Relaxed structures: ZrPtSe4

In ZrPtSe4, every Pt atom was replaced by Nb or Ta. Each began in the structure of ZrPtSe4, and the atoms and the lattice relaxed within its symmetry.

ZrPtSe4 (P-3m1), relaxed in optB88-vdW (CP2K):
{"group": "P-3m1", "cell": {"a": 3.78, "c": 11.682}, "sites": [["Pt", "1b", 0, 0, 0.5], ["Se", "2d", "1/3", "2/3", 0.1371], ["Se", "2d", "1/3", "2/3", 0.6136], ["Zr", "1a", 0, 0, 0]]}

ZrNbSe4 (P-3m1), relaxed in PBE+D3(BJ) (VASP):
{"group": "P-3m1", "cell": {"a": 3.579, "c": 12.081}, "sites": [["Nb", "1b", 0, 0, 0.5], ["Se", "2d", "1/3", "2/3", 0.1386], ["Se", "2d", "1/3", "2/3", 0.6336], ["Zr", "1a", 0, 0, 0]]}

ZrTaSe4 (P-3m1), relaxed in PBE+D3(BJ) (VASP):
{"group": "P-3m1", "cell": {"a": 3.581, "c": 12.138}, "sites": [["Se", "2d", "1/3", "2/3", 0.1379], ["Se", "2d", "1/3", "2/3", 0.6325], ["Ta", "1b", 0, 0, 0.5], ["Zr", "1a", 0, 0, 0]]}

ZrTaSe4 (P-3m1), relaxed in r2SCAN+rVV10 (VASP):
{"group": "P-3m1", "cell": {"a": 3.642, "c": 12.449}, "sites": [["Se", "2d", "1/3", "2/3", 0.1315], ["Se", "2d", "1/3", "2/3", 0.6261], ["Ta", "1b", 0, 0, 0.5], ["Zr", "1a", 0, 0, 0]]}

ZrTaSe4 (P-3m1), relaxed in optB88-vdW (CP2K):
{"group": "P-3m1", "cell": {"a": 3.66, "c": 12.549}, "sites": [["Se", "2d", "1/3", "2/3", 0.1316], ["Se", "2d", "1/3", "2/3", 0.6266], ["Ta", "1b", 0, 0, 0.5], ["Zr", "1a", 0, 0, 0]]}

ZrTaSe4 (P-3m1), held on the lattice of ZrPtSe4, relaxed in PBE+D3(BJ) (VASP):
{"group": "P-3m1", "cell": {"a": 3.729, "c": 11.082}, "sites": [["Se", "2d", "1/3", "2/3", 0.1421], ["Se", "2d", "1/3", "2/3", 0.6364], ["Ta", "1b", 0, 0, 0.5], ["Zr", "1a", 0, 0, 0]]}
